Relaxed structures: Tl2Pb2CuO6

In Tl2Pb2CuO6, every Cu atom was replaced by Cr or Fe. Each began in the structure of Tl2Pb2CuO6, and the atoms and the lattice relaxed within its symmetry.

Tl2Pb2CrO6 (I4/mmm), held on the lattice of Tl2Pb2CuO6, spin-polarized, relaxed in PBE:
{"group": "I4/mmm", "cell": {"a": 3.831, "c": 23.286}, "sites": [["Cr", "2b", 0, 0, 0.5], ["O", "4c", 0, 0.5, 0], ["O", "4e", 0, 0, 0.1914], ["O", "4e", 0, 0, 0.4174], ["Pb", "4e", 0, 0, 0.0866], ["Tl", "4e", 0, 0, 0.3007]]}
